Relaxed structures: InCrO2

Films of InCrO2 with (11-20) faces were cut to different thicknesses. Each has the bulk's composition, and bare surfaces. Indices refer to the conventional cell of the ordered crystal (R-3m). The in-plane lattice was held at the bulk's, and all atoms relaxed.

The (11-20) surface of InCrO2 (R-3m), 4.5 Å film, spin-polarized, relaxed in r2SCAN:
12
Lattice="6.726 -0.0184 0 -1.324 5.0239 0 0 0 15.9837" pbc="T T F"
O 3.905 1.795 6.515
In -0.662 2.512 6.537
O 1.497 3.21 6.515
Cr 3.363 -0.009 6.616
In 0 0 7.992
O 2.212 0.597 7.992
Cr 2.701 2.503 7.992
O 3.191 4.408 7.992
Cr 3.363 -0.009 9.368
In -0.662 2.512 9.446
O 3.905 1.795 9.469
O 1.497 3.21 9.469

The (11-20) surface of InCrO2 (R-3m), 4.5 Å film, spin-polarized, relaxed in PBEsol:
12
Lattice="6.7655 0.0019 0 -1.3167 4.9961 0 0 0 15.9837" pbc="T T F"
In -0.658 2.498 6.494
Cr 3.383 0.001 6.64
O 3.883 1.782 6.556
O 1.566 3.216 6.556
In 0 0 7.992
O 2.209 0.609 7.992
Cr 2.724 2.499 7.992
O 3.24 4.389 7.992
Cr 3.383 0.001 9.344
O 3.883 1.782 9.428
O 1.566 3.216 9.428
In -0.658 2.498 9.49

The (11-20) surface of InCrO2 (R-3m), 6.0 Å film, spin-polarized, relaxed in r2SCAN:
16
Lattice="6.726 -0.0184 0 -1.324 5.0239 0 0 0 17.4756" pbc="T T F"
O 3.942 1.802 6.509
O 1.46 3.203 6.509
Cr 3.363 -0.009 6.679
In -0.662 2.512 6.71
In 0 0 7.714
Cr 2.701 2.503 7.884
O 2.194 0.594 8.009
O 3.209 4.411 8.009
O 3.87 1.899 9.467
O 1.532 3.106 9.467
Cr 3.363 -0.009 9.591
In -0.662 2.512 9.762
In 0 0 10.766
Cr 2.701 2.503 10.797
O 2.122 0.691 10.967
O 3.28 4.314 10.967

The (11-20) surface of InCrO2 (R-3m), 6.0 Å film, spin-polarized, relaxed in PBEsol:
16
Lattice="6.7655 0.0019 0 -1.3167 4.9961 0 0 0 17.4756" pbc="T T F"
O 3.867 1.749 6.508
In -0.658 2.498 6.519
O 1.581 3.249 6.508
Cr 3.383 0.001 6.769
In 0 0 7.718
Cr 2.724 2.499 7.837
O 2.218 0.609 8.06
O 3.231 4.389 8.06
O 3.889 1.891 9.415
O 1.56 3.107 9.415
Cr 3.383 0.001 9.638
In -0.658 2.498 9.758
Cr 2.724 2.499 10.707
In 0 0 10.957
O 2.24 0.751 10.967
O 3.209 4.247 10.967

The (11-20) surface of InCrO2 (R-3m), 7.5 Å film, spin-polarized, relaxed in r2SCAN:
20
Lattice="6.726 -0.0184 0 -1.324 5.0239 0 0 0 18.9675" pbc="T T F"
O 3.941 1.801 6.488
O 1.461 3.204 6.488
Cr 3.363 -0.009 6.633
In -0.662 2.512 6.574
In 0 0 7.852
Cr 2.701 2.503 7.924
O 2.203 0.592 7.983
O 3.199 4.413 7.983
Cr 3.363 -0.009 9.484
O 3.867 1.921 9.484
In -0.662 2.512 9.484
O 1.535 3.085 9.484
O 2.203 0.592 10.985
Cr 2.701 2.503 11.043
O 3.199 4.413 10.985
In 0 0 11.116
Cr 3.363 -0.009 12.335
In -0.662 2.512 12.393
O 3.941 1.801 12.48
O 1.461 3.204 12.48

The (11-20) surface of InCrO2 (R-3m), 7.5 Å film, spin-polarized, relaxed in PBEsol:
20
Lattice="6.7655 0.0019 0 -1.3167 4.9961 0 0 0 18.9675" pbc="T T F"
In -0.658 2.498 6.244
O 3.894 1.773 6.634
O 1.555 3.225 6.634
Cr 3.383 0.001 6.714
In 0 0 7.761
Cr 2.724 2.499 7.932
O 2.21 0.595 8.027
O 3.239 4.403 8.027
Cr 3.383 0.001 9.484
O 3.847 1.901 9.484
In -0.658 2.498 9.484
O 1.602 3.097 9.484
O 2.21 0.595 10.94
O 3.239 4.403 10.94
Cr 2.724 2.499 11.035
In 0 0 11.206
Cr 3.383 0.001 12.253
O 3.894 1.773 12.334
O 1.555 3.225 12.334
In -0.658 2.498 12.723

The (11-20) surface of InCrO2 (R-3m), 9.0 Å film, spin-polarized, relaxed in r2SCAN:
24
Lattice="6.726 -0.0184 0 -1.324 5.0239 0 0 0 20.4594" pbc="T T F"
O 3.953 1.803 6.489
O 1.449 3.202 6.489
Cr 3.363 -0.009 6.646
In -0.662 2.512 6.66
In 0 0 7.774
Cr 2.701 2.503 7.902
O 2.2 0.594 7.984
O 3.202 4.411 7.984
Cr 3.363 -0.009 9.521
O 3.877 1.92 9.465
O 1.525 3.085 9.465
In -0.662 2.512 9.597
In 0 0 10.862
Cr 2.701 2.503 10.938
O 2.187 0.573 10.994
O 3.215 4.432 10.994
O 3.864 1.899 12.476
O 1.538 3.106 12.476
Cr 3.363 -0.009 12.557
In -0.662 2.512 12.685
In 0 0 13.799
Cr 2.701 2.503 13.814
O 2.111 0.69 13.97
O 3.291 4.315 13.97

The (11-20) surface of InCrO2 (R-3m), 9.0 Å film, spin-polarized, relaxed in PBEsol:
24
Lattice="6.7655 0.0019 0 -1.3167 4.9961 0 0 0 20.4594" pbc="T T F"
In -0.658 2.498 6.081
O 3.913 1.769 6.649
O 1.536 3.229 6.649
Cr 3.383 0.001 6.754
In 0 0 7.749
Cr 2.724 2.499 7.911
O 2.206 0.601 8.043
O 3.243 4.397 8.043
In -0.658 2.498 9.41
O 3.865 1.908 9.468
O 1.584 3.09 9.468
Cr 3.383 0.001 9.551
Cr 2.724 2.499 10.908
In 0 0 11.05
O 2.242 0.592 10.991
O 3.207 4.406 10.991
O 3.901 1.899 12.416
O 1.548 3.099 12.416
Cr 3.383 0.001 12.548
In -0.658 2.498 12.71
Cr 2.724 2.499 13.706
O 2.194 0.731 13.811
O 3.255 4.268 13.811
In 0 0 14.378
